In2B2As3P (Fmm2)

In2B2As3P was derived from BAs (F-43m) by replacing 50% of the B by Al in an ordered pattern, then replacing Al by In, then replacing 25% of the As by P in an ordered pattern.

We optimised the atoms and lattice with plane-wave PBE in VASP, keeping the symmetry. For comparison we relaxed it with the machine-learned potential MACE-MPA-0.

Computing times, on virtual CPUs of a shared server
Method | k-points | One run
PBE (VASP) | 8×8×8 | 5.1 min on 1 CPU
MACE-MPA-0 | n/a | under 1 s on 1 CPU
One run is the wall time to compute the 8-atom cell from scratch, at fixed geometry with those k-points, plus any analysis of its bands, orbitals and charges, which differs between methods.

The density of states is a broadened average over interpolated bands, and can be 20% or more from the value at the Fermi level itself. The formation energy's elemental references include orthorhombic P.

Formation energy (eV/atom): PBE gives 0.164, MACE-MPA-0 gives 0.096
Volume per atom (Å³): PBE gives 20.12, MACE-MPA-0 gives 20.13
Bulk modulus (GPa): MACE-MPA-0 gives 67
Density of states within 0.4 eV of E_F (states/eV per atom): PBE gives 0.10

It has no band gap in PBE.

At 0 K, MACE-MPA-0 finds no imaginary vibration in a supercell of 64 atoms. In PBE it is unstable against its elements.

The crystal is orthorhombic (Fmm2). Its primitive cell in extended XYZ format, in Å:
8
Lattice="3.7125 -3.7573 0 3.7125 3.7573 0 -3.7125 0 5.7703" pbc="T T T"
B -1.772 0 4.354
B 1.772 0 4.354
In 3.712 1.813 1.409
In 3.712 -1.813 1.409
P 0 0 5.409
As 3.713 0 5.461
As 1.856 1.879 3.228
As 1.856 -1.879 3.228